Relaxed structures: NbSe2

The amount of As in a sheet of NbSe2 was varied, by putting it in place of one Se atom in cells of 48, 27 and 12 atoms. In each cell the atoms and the in-plane lattice relaxed.

As substituting for Se in a sheet of NbSe2, 3.12% As, relaxed in PBEsol (doubtful: the cells may differ in a second way, such as a distortion that only some of them made, so their differences needn't come from the stated change):
48
Lattice="13.6741 0 0 -6.837 11.8421 0 0 0 16.3615" pbc="T T F"
Se 1.709 0.987 6.457
Se 5.136 1.006 6.503
Se 8.546 1.009 6.503
Se 11.957 1.006 6.503
Se -0.02 3.945 6.503
Se 3.439 3.945 6.503
Se 6.85 3.955 6.477
Se 10.243 3.955 6.477
Se -1.729 6.897 6.503
Se 5.147 6.897 6.503
Se 8.546 6.893 6.477
Se -3.431 9.852 6.503
Se 6.85 9.852 6.503
Se 1.709 6.891 6.557
Se -0.014 9.877 6.557
Se 3.433 9.877 6.557
Nb 0.038 1.952 8.183
Nb 3.38 1.952 8.183
Nb 6.843 2.022 8.18
Nb 10.25 2.022 8.18
Nb 1.709 4.83 8.183
Nb -1.754 4.915 8.18
Nb 5.172 4.915 8.18
Nb 8.546 4.934 8.179
Nb -3.457 7.866 8.18
Nb -0.054 7.864 8.187
Nb 3.473 7.864 8.187
Nb 6.876 7.866 8.18
Nb -5.128 10.899 8.183
Nb -1.8 10.908 8.183
Nb 1.709 10.918 8.187
Nb 5.218 10.908 8.183
Se 1.709 6.889 9.816
Se -0.016 9.878 9.816
Se 3.435 9.878 9.816
As 1.709 0.987 9.869
Se 5.143 1.003 9.855
Se 8.546 1.011 9.861
Se 11.95 1.003 9.855
Se -0.021 3.953 9.855
Se 3.44 3.953 9.855
Se 6.853 3.956 9.88
Se 10.24 3.956 9.88
Se -1.73 6.896 9.861
Se 5.148 6.896 9.861
Se 8.546 6.89 9.88
Se -3.425 9.848 9.855
Se 6.843 9.848 9.855

As substituting for Se in a sheet of NbSe2, 5.56% As, relaxed in PBEsol (doubtful: the cells may differ in a second way, such as a distortion that only some of them made, so their differences needn't come from the stated change):
27
Lattice="10.2548 0 0 -5.1274 8.8809 0 0 0 16.3615" pbc="T T F"
Se 1.709 0.987 6.452
Se 5.131 1.008 6.506
Se 8.542 1.008 6.506
Se -0.02 3.939 6.506
Se 3.438 3.939 6.506
Se 6.837 3.947 6.464
Se -1.726 6.894 6.506
Se 5.144 6.894 6.506
Se 1.709 6.907 6.594
Nb 0.049 1.945 8.188
Nb 3.369 1.945 8.188
Nb 6.837 2.012 8.18
Nb 1.709 4.837 8.183
Nb -1.743 4.915 8.18
Nb 5.161 4.915 8.18
Nb -0.084 7.942 8.183
Nb 3.502 7.942 8.183
Nb -3.418 7.951 8.188
Se 1.709 6.907 9.785
As 1.709 0.987 9.883
Se 5.139 1 9.854
Se 8.534 1 9.854
Se 6.837 3.947 9.893
Se -0.017 3.95 9.854
Se 3.436 3.95 9.854
Se -1.715 6.891 9.854
Se 5.133 6.891 9.854

As substituting for Se in a sheet of NbSe2, 12.5% As, relaxed in PBEsol:
12
Lattice="6.841 0 0 -3.4205 5.9245 0 0 0 16.3615" pbc="T T F"
Se 1.71 0.987 6.485
Se 5.131 0.982 6.502
Se 0.005 3.953 6.502
Se 3.415 3.953 6.502
Nb 0.007 1.971 8.193
Nb 3.414 1.971 8.193
Nb -1.71 4.945 8.193
Nb 1.71 4.937 8.197
As 1.71 0.987 9.802
Se 5.131 0.974 9.866
Se 0.012 3.956 9.866
Se 3.409 3.956 9.866
